Relaxed structures: SiS2

In SiS2, one Si atom in 12 (site 3 of 3) was replaced by Na, Rh or Re. All runs used one cell of 36 atoms, in which the atoms and the lattice relaxed.

SiS2 (P21/c), relaxed in N12 (VASP):
{"group": "P2_1/c", "cell": {"a": 7.343, "b": 7.426, "c": 15.147, "beta": 101.05}, "sites": [["S", "4e", 0.0892, 0.6094, 0.9021], ["S", "4e", 0.0946, 0.1265, 0.9209], ["S", "4e", 0.2199, 0.6261, 0.2266], ["S", "4e", 0.2517, 0.1455, 0.2483], ["S", "4e", 0.3986, 0.1397, 0.5835], ["S", "4e", 0.4108, 0.6211, 0.5682], ["Si", "4e", 0.0611, 0.1428, 0.337], ["Si", "4e", 0.1908, 0.1279, 0.6633], ["Si", "4e", 0.3651, 0.1284, 0.0007]]}

Na substituting for Si (site 3 of 3) in SiS2 (P21/c), 1 in 12, spin-polarized, relaxed in HSE06 (our DFT code):
36
Lattice="7.814 -0.7296 0.3064 -0.7563 7.9672 -0.0493 -2.6498 0.206 15.3615" pbc="T T T"
Si 4.909 6.053 0.202
Na 2.046 0.5 1.025
S 3.06 6.181 1.135
S 2.391 3.46 1.258
S 6.63 6.14 1.508
S 6.638 2.648 2.111
Si 0.822 3.506 2.604
Si 6.547 4.576 2.97
S 0.603 5.351 3.672
S 1.24 1.743 3.796
S 4.803 4.662 4.202
S 5.533 0.354 4.388
Si -0.433 1.395 5.092
Si 4.936 6.449 5.348
S -0.972 7.448 5.958
S -0.643 2.995 6.504
S 3.185 6.432 6.572
S 2.98 2.828 6.744
Si 1.096 2.892 7.744
Si 3.177 4.678 7.778
S 1.287 4.749 8.771
S 1.146 1.188 9.026
S 4.939 4.514 8.98
S 5.337 0.097 9.54
Si -0.613 1.057 10.223
Si 4.794 6.128 10.368
S -1.154 7.097 11.057
S -0.596 2.731 11.555
S 3.165 5.931 11.716
S 3.495 2.409 11.948
Si 5.357 2.127 12.922
Si 3.613 4.283 12.982
S -2.27 4.771 13.544
S 5.276 0.353 14.149
S 2.075 4.432 14.437
S 3.221 0.162 14.559

Na substituting for Si (site 3 of 3) in SiS2 (P21/c), 1 in 12, spin-polarized, relaxed in PBEsol (our DFT code):
36
Lattice="7.6044 -0.6024 0.2062 -0.6088 7.9635 0.0003 -2.7493 0.242 14.7226" pbc="T T T"
Si 4.811 6.18 0.15
Na 1.953 0.592 0.892
S 2.987 6.273 1.137
S 2.455 3.499 1.207
S 6.575 6.24 1.398
S 6.474 2.738 1.95
Si 0.874 3.474 2.547
Si 6.414 4.663 2.843
S 1.258 1.644 3.659
S 0.666 5.288 3.684
S 5.282 0.448 4.026
S 4.63 4.74 4.022
Si -0.49 1.347 4.879
Si 4.777 6.566 5.11
S -0.921 7.411 5.848
S -0.73 2.995 6.236
S 2.912 2.972 6.328
S 3.004 6.595 6.316
Si 1.063 2.925 7.408
Si 3.077 4.785 7.446
S 1.22 4.746 8.52
S 4.914 4.654 8.545
S 1.205 1.176 8.631
S 5.189 0.29 8.965
Si -0.574 1.082 9.812
Si 4.739 6.319 9.875
S -1.031 7.126 10.744
S -0.558 2.776 11.133
S 3.027 6.184 11.129
S 3.297 2.62 11.252
Si 5.126 2.32 12.296
Si 3.405 4.472 12.34
S -2.291 4.819 13.069
S 4.959 0.499 13.451
S 1.811 4.603 13.736
S 2.882 0.345 13.83

Na substituting for Si (site 3 of 3) in SiS2 (P21/c), 1 in 12, spin-polarized, relaxed in r2SCAN (our DFT code):
36
Lattice="7.5866 -0.5771 0.1934 -0.583 7.9394 0.01 -2.7766 0.2482 15.1028" pbc="T T T"
Na 1.895 0.586 0.923
S 2.988 6.278 1.104
S 2.476 3.43 1.294
S 6.548 6.248 1.429
S 6.477 2.764 1.976
Si 0.883 3.444 2.614
Si 6.411 4.676 2.879
S 0.681 5.266 3.723
S 1.231 1.63 3.76
S 4.655 4.765 4.096
S 5.255 0.48 4.18
Si -0.488 1.344 5.019
Si 4.79 6.56 5.233
S -0.899 7.385 5.989
S -0.702 2.984 6.387
S 3.027 6.556 6.447
S 2.927 2.938 6.571
Si 1.057 2.926 7.604
Si 3.073 4.783 7.628
S 1.197 4.777 8.657
S 4.872 4.674 8.786
S 1.162 1.21 8.872
S 5.137 0.321 9.214
Si -0.606 1.093 10.061
Si 4.714 6.329 10.128
S -1.027 7.11 10.981
S -0.595 2.762 11.411
S 3.026 6.192 11.409
S 3.27 2.652 11.577
Si 5.097 2.34 12.607
Si 3.387 4.503 12.654
S -2.295 4.809 13.388
S 4.93 0.544 13.802
S 1.811 4.646 14.064
S 2.852 0.389 14.194
Si 2.041 6.441 15.238

Na substituting for Si (site 3 of 3) in SiS2 (P21/c), 1 in 12, spin-polarized, relaxed in r2SCAN+D3(BJ) (our DFT code):
36
Lattice="7.3744 -0.408 0.0943 -0.405 7.8003 0.0752 -2.8784 0.2996 14.7988" pbc="T T T"
Na 1.747 0.664 0.87
S 2.921 6.257 1.095
S 2.581 3.366 1.305
S 6.454 6.301 1.35
S 6.372 2.84 1.847
Si 0.976 3.354 2.613
Si 6.295 4.731 2.787
S 1.267 1.512 3.727
S 0.77 5.156 3.74
S 5.039 0.632 3.97
S 4.544 4.795 4.004
Si -0.501 1.295 4.93
Si 4.692 6.594 5.124
S -0.795 7.218 6.004
S -0.718 2.964 6.254
S 2.922 6.618 6.323
S 2.902 2.988 6.407
Si 1.046 2.92 7.455
Si 3.006 4.828 7.475
S 1.146 4.761 8.525
S 4.827 4.762 8.591
S 1.181 1.193 8.702
S 4.969 0.573 8.885
Si -0.591 1.121 9.883
Si 4.645 6.449 9.88
S -0.917 7.012 10.896
S 2.889 6.386 11.064
S 3.085 2.854 11.177
S -0.579 2.771 11.252
Si 4.866 2.526 12.268
Si 3.174 4.677 12.293
S -2.332 4.8 13.19
S 4.595 0.721 13.426
S 1.567 4.799 13.657
S 2.504 0.648 13.774
Si 1.839 6.553 14.875

Rh substituting for Si (site 3 of 3) in SiS2 (P21/c), 1 in 12, spin-polarized, relaxed in HSE06 (our DFT code):
36
Lattice="7.5282 -0.1598 0.0529 -0.1626 7.7003 -0.0302 -3.0336 0.0057 14.8275" pbc="T T T"
Rh 2.655 0.908 0.077
S 2.96 6.66 1.047
S 2.58 2.83 1.181
S 6.581 6.513 1.185
S 6.472 2.889 1.524
Si 0.841 2.904 2.431
Si 6.508 4.804 2.469
S 0.865 4.809 3.398
S 1.085 1.182 3.675
S 4.788 4.847 3.749
S 5.04 0.787 4.074
Si -0.6 1.123 4.994
Si 4.932 6.58 4.995
S -0.714 6.919 5.925
S 3.14 6.495 6.172
S -0.644 2.85 6.26
S 3.013 2.877 6.401
Si 1.146 2.823 7.438
Si 3.167 4.752 7.411
S 1.3 4.698 8.449
S 4.955 4.731 8.592
S 1.169 1.073 8.666
S 5.02 0.657 8.925
Si -0.621 1 9.849
Si 4.909 6.456 9.861
S -0.731 6.797 10.78
S -0.459 2.735 11.081
S 3.22 6.39 11.177
S 3.457 2.759 11.439
Si -2.176 2.787 12.365
Si 3.455 4.657 12.408
S -2.171 4.698 13.313
S 1.7 4.689 13.636
S -2.221 1.094 13.663
S 1.594 0.599 13.866
Si 1.763 6.459 14.833

Rh substituting for Si (site 3 of 3) in SiS2 (P21/c), 1 in 12, spin-polarized, relaxed in PBEsol (our DFT code):
36
Lattice="7.398 -0.1483 -0.0023 -0.148 7.6993 -0.0139 -3.0872 0.0284 14.1868" pbc="T T T"
Rh 2.639 0.955 0.059
S 2.621 2.902 1.111
S 6.56 6.526 1.08
S 2.92 6.718 1.081
S 6.375 2.885 1.367
Si 6.406 4.799 2.334
Si 0.874 2.915 2.352
S 0.863 4.798 3.386
S 1.108 1.141 3.534
S 4.607 4.834 3.514
S 4.886 0.794 3.726
Si 4.754 6.606 4.719
Si -0.647 1.104 4.765
S -0.762 6.898 5.729
S 2.953 6.572 5.891
S -0.761 2.853 6.004
S 2.912 2.94 5.983
Si 1.083 2.825 7.099
Si 3.054 4.783 7.068
S 1.227 4.669 8.185
S 4.891 4.755 8.176
S 1.181 1.026 8.259
S 4.89 0.701 8.436
Si -0.619 1.005 9.435
Si 4.785 6.505 9.414
S -0.747 6.824 10.446
S -0.461 2.782 10.613
S 3.033 6.463 10.657
S 3.279 2.801 10.786
Si -2.241 2.816 11.82
Si 3.257 4.673 11.82
S -2.233 4.722 12.795
S 1.491 4.66 13.035
S 1.461 0.6 13.125
S -2.343 1.106 13.103
Si 1.636 6.477 14.165

Rh substituting for Si (site 3 of 3) in SiS2 (P21/c), 1 in 12, spin-polarized, relaxed in r2SCAN (our DFT code):
36
Lattice="7.4536 -0.149 0.0047 -0.1504 7.6714 -0.0173 -3.0968 0.0238 14.6464" pbc="T T T"
Rh 2.633 0.923 0.07
S 6.55 6.497 1.14
S 2.929 6.631 1.053
S 2.602 2.855 1.18
S 6.421 2.878 1.45
Si 0.861 2.896 2.423
Si 6.445 4.784 2.416
S 0.863 4.787 3.426
S 1.083 1.148 3.642
S 4.694 4.816 3.661
S 4.941 0.789 3.925
Si -0.634 1.105 4.923
Si 4.824 6.567 4.89
S -0.75 6.878 5.885
S 3.032 6.509 6.069
S -0.707 2.839 6.18
S 2.949 2.889 6.265
Si 1.098 2.817 7.335
Si 3.09 4.756 7.297
S 1.239 4.685 8.367
S 4.893 4.738 8.456
S 1.154 1.059 8.555
S 4.935 0.695 8.745
Si -0.637 1.011 9.738
Si 4.823 6.473 9.713
S -0.755 6.791 10.711
S -0.494 2.761 10.956
S 3.103 6.427 10.995
S 3.325 2.788 11.197
Si -2.245 2.802 12.2
Si 3.313 4.67 12.203
S -2.243 4.703 13.174
S 1.557 4.682 13.429
S -2.323 1.102 13.487
S 1.492 0.624 13.629
Si 1.654 6.456 14.624

Rh substituting for Si (site 3 of 3) in SiS2 (P21/c), 1 in 12, spin-polarized, relaxed in N12 (VASP):
36
Lattice="7.437 -0.1759 0.0679 -0.1796 7.58 -0.0321 -2.9669 0.0099 14.7698" pbc="T T T"
Si 4.738 6.335 0.019
Rh 2.645 0.91 0.061
S 2.914 6.548 1.033
S 2.534 2.806 1.199
S 6.495 6.397 1.197
S 6.381 2.825 1.54
Si 0.818 2.874 2.43
Si 6.424 4.716 2.475
S 0.848 4.759 3.387
S 1.069 1.177 3.665
S 4.728 4.762 3.747
S 4.984 0.77 4.082
Si -0.587 1.108 4.979
Si 4.874 6.466 4.991
S -0.703 6.807 5.902
S -0.626 2.808 6.24
S 3.109 6.379 6.163
S 2.985 2.808 6.389
Si 1.137 2.776 7.413
Si 3.127 4.66 7.394
S 1.28 4.628 8.417
S 1.153 1.05 8.632
S 4.885 4.633 8.574
S 4.96 0.629 8.9
Si -0.613 0.977 9.804
Si 4.847 6.335 9.833
S -0.723 6.677 10.725
S -0.455 2.692 11.024
S 3.189 6.265 11.15
S 3.418 2.685 11.412
Si -2.142 2.744 12.309
Si 3.431 4.559 12.376
S -2.123 4.629 13.256
S -2.159 1.071 13.591
S 1.705 4.596 13.601
S 1.651 0.584 13.824

Rh substituting for Si (site 3 of 3) in SiS2 (P21/c), 1 in 12, spin-polarized, relaxed in r2SCAN+D3(BJ) (our DFT code):
36
Lattice="7.3579 -0.1327 -0.0344 -0.1328 7.611 -0.0067 -3.1331 0.0353 14.3698" pbc="T T T"
Rh 2.593 0.924 0.076
S 2.612 2.875 1.147
S 6.497 6.465 1.096
S 2.892 6.568 1.058
S 6.352 2.858 1.371
Si 0.881 2.875 2.39
Si 6.363 4.75 2.356
S 0.86 4.745 3.426
S 1.09 1.107 3.577
S 4.589 4.765 3.561
S 4.839 0.795 3.758
Si -0.655 1.083 4.816
Si 4.714 6.531 4.762
S -0.77 6.808 5.803
S 2.928 6.507 5.94
S -0.756 2.821 6.056
S 2.89 2.891 6.09
Si 3.019 4.743 7.142
Si 1.059 2.797 7.184
S 1.188 4.65 8.236
S 4.832 4.721 8.271
S 1.149 1.03 8.381
S 4.848 0.732 8.519
Si 4.736 6.461 9.51
Si -0.637 1.012 9.562
S -0.763 6.749 10.571
S 2.989 6.438 10.747
S -0.501 2.771 10.76
S 3.211 2.8 10.896
Si 3.184 4.664 11.926
Si -2.277 2.801 11.959
S -2.285 4.69 12.947
S 1.433 4.649 13.144
S -2.401 1.101 13.232
S 1.391 0.646 13.319
Si 1.56 6.423 14.326

Re substituting for Si (site 3 of 3) in SiS2 (P21/c), 1 in 12, spin-polarized, relaxed in HSE06 (our DFT code):
36
Lattice="7.4948 -0.1038 0.0554 -0.1055 7.6341 -0.0029 -3.016 0.0372 15.0841" pbc="T T T"
Re 2.635 1.039 0.048
S 2.865 6.656 0.976
S 6.567 6.518 1.255
S 2.696 2.824 1.382
S 6.531 2.916 1.628
Si 0.898 2.895 2.6
Si 6.514 4.837 2.566
S 0.888 4.81 3.532
S 1.12 1.166 3.833
S 4.796 4.867 3.854
S 5.034 0.853 4.187
Si -0.584 1.118 5.129
Si 4.957 6.575 5.128
S -0.667 6.846 6.083
S 3.164 6.494 6.307
S -0.627 2.847 6.391
S 3.032 2.883 6.536
Si 1.163 2.822 7.569
Si 3.182 4.756 7.553
S 1.314 4.694 8.586
S 1.182 1.064 8.789
S 4.956 4.731 8.754
S 4.993 0.72 9.06
Si -0.609 0.989 9.97
Si 4.921 6.453 10.028
S -0.674 6.72 10.928
S -0.434 2.717 11.213
S 3.247 6.415 11.363
S 3.446 2.809 11.622
Si -2.141 2.756 12.503
Si 3.47 4.696 12.618
S -2.116 4.636 13.508
S -2.152 1.004 13.778
S 1.742 4.757 13.873
S 1.641 0.811 14.19
Si 1.771 6.522 15.116

Re substituting for Si (site 3 of 3) in SiS2 (P21/c), 1 in 12, spin-polarized, relaxed in PBEsol (our DFT code):
36
Lattice="7.3801 -0.1057 0.0022 -0.1058 7.6428 0.0031 -3.0738 0.0485 14.4332" pbc="T T T"
Re 2.59 1.069 0.041
S 2.822 6.735 1.028
S 6.562 6.523 1.135
S 2.729 2.897 1.286
S 6.447 2.905 1.457
Si 6.429 4.823 2.42
Si 0.924 2.901 2.51
S 0.886 4.796 3.506
S 4.638 4.839 3.617
S 1.138 1.12 3.68
S 4.896 0.836 3.839
Si 4.789 6.588 4.845
Si -0.63 1.096 4.894
S -0.723 6.837 5.877
S 2.985 6.56 6.013
S -0.744 2.85 6.124
S 2.931 2.936 6.111
Si 1.1 2.821 7.222
Si 3.075 4.777 7.2
S 1.243 4.662 8.311
S 4.899 4.746 8.327
S 1.19 1.015 8.374
S 4.87 0.743 8.573
Si -0.612 0.992 9.547
Si 4.795 6.491 9.572
S -0.703 6.757 10.578
S -0.44 2.765 10.732
S 3.056 6.466 10.83
S 3.275 2.832 10.956
Si -2.211 2.789 11.942
Si 3.269 4.691 12.019
S -2.198 4.662 12.976
S -2.305 1.024 13.217
S 1.53 4.694 13.263
S 1.465 0.787 13.438
Si 1.642 6.518 14.433

Re substituting for Si (site 3 of 3) in SiS2 (P21/c), 1 in 12, spin-polarized, relaxed in r2SCAN (our DFT code):
36
Lattice="7.4329 -0.102 0.0097 -0.103 7.6181 0.0024 -3.0814 0.0457 14.8587" pbc="T T T"
Re 2.611 1.046 0.038
S 2.845 6.653 0.994
S 6.549 6.502 1.194
S 2.71 2.847 1.35
S 6.487 2.902 1.533
Si 6.464 4.814 2.494
Si 0.911 2.885 2.569
S 0.886 4.786 3.537
S 4.715 4.834 3.746
S 1.112 1.131 3.776
S 4.946 0.842 4.023
Si -0.62 1.098 5.038
Si 4.856 6.56 5.001
S -0.711 6.819 6.018
S 3.061 6.505 6.179
S -0.69 2.836 6.289
S 2.969 2.892 6.377
Si 1.116 2.816 7.444
Si 3.11 4.757 7.415
S 1.258 4.68 8.482
S 4.902 4.737 8.59
S 1.166 1.051 8.656
S 4.917 0.742 8.861
Si -0.627 0.998 9.835
Si 4.838 6.467 9.854
S -0.707 6.726 10.831
S -0.473 2.744 11.06
S 3.129 6.44 11.149
S 3.322 2.826 11.347
Si -2.216 2.776 12.308
Si 3.326 4.696 12.379
S -2.203 4.645 13.336
S -2.269 1.019 13.582
S 1.594 4.729 13.628
S 1.526 0.804 13.899
Si 1.664 6.507 14.859

Re substituting for Si (site 3 of 3) in SiS2 (P21/c), 1 in 12, spin-polarized, relaxed in N12 (VASP):
36
Lattice="7.408 -0.1204 0.0657 -0.1227 7.5215 -0.0075 -2.96 0.0352 15.0088" pbc="T T T"
Si 4.727 6.371 0.039
Re 2.601 1.02 0.052
S 2.817 6.546 0.968
S 6.479 6.409 1.264
S 2.65 2.784 1.383
S 6.444 2.855 1.626
Si 0.872 2.86 2.588
Si 6.437 4.75 2.562
S 0.874 4.754 3.511
S 1.099 1.156 3.813
S 4.744 4.78 3.845
S 4.978 0.832 4.185
Si -0.575 1.1 5.106
Si 4.902 6.463 5.111
S -0.659 6.741 6.05
S 3.133 6.38 6.279
S -0.612 2.806 6.359
S 3.002 2.815 6.514
Si 1.152 2.779 7.531
Si 3.14 4.667 7.518
S 1.288 4.631 8.532
S 1.164 1.048 8.746
S 4.885 4.64 8.717
S 4.933 0.691 9.02
Si -0.605 0.968 9.914
Si 4.858 6.339 9.981
S -0.67 6.609 10.858
S -0.428 2.673 11.147
S 3.215 6.291 11.315
S 3.414 2.733 11.577
Si -2.106 2.718 12.436
Si 3.447 4.598 12.564
S -2.073 4.573 13.435
S -2.103 0.988 13.703
S 1.747 4.661 13.814
S 1.646 0.791 14.134

Re substituting for Si (site 3 of 3) in SiS2 (P21/c), 1 in 12, spin-polarized, relaxed in r2SCAN+D3(BJ) (our DFT code):
36
Lattice="7.3379 -0.0902 -0.0264 -0.0905 7.5585 0.0083 -3.1135 0.0516 14.5637" pbc="T T T"
Re 2.578 1.051 0.026
S 2.815 6.608 1.01
S 6.499 6.467 1.139
S 2.722 2.862 1.31
S 6.418 2.876 1.445
Si 6.384 4.775 2.423
Si 0.93 2.861 2.525
S 0.883 4.743 3.522
S 4.613 4.777 3.637
S 1.117 1.089 3.701
S 4.847 0.84 3.85
Si -0.64 1.076 4.922
Si 4.746 6.519 4.864
S -0.732 6.751 5.924
S 2.958 6.497 6.042
S -0.738 2.818 6.157
S 2.909 2.89 6.192
Si 1.077 2.793 7.284
Si 3.04 4.739 7.252
S 1.207 4.642 8.343
S 4.843 4.713 8.397
S 1.16 1.02 8.474
S 4.83 0.77 8.634
Si 4.748 6.447 9.644
Si -0.626 0.998 9.653
S -0.716 6.684 10.68
S -0.483 2.756 10.855
S 3.011 6.44 10.893
S 3.205 2.829 11.034
Si -2.254 2.77 12.055
Si 3.192 4.678 12.094
S -2.252 4.627 13.099
S -2.351 1.011 13.311
S 1.463 4.677 13.337
S 1.435 0.796 13.549
Si 1.571 6.463 14.542
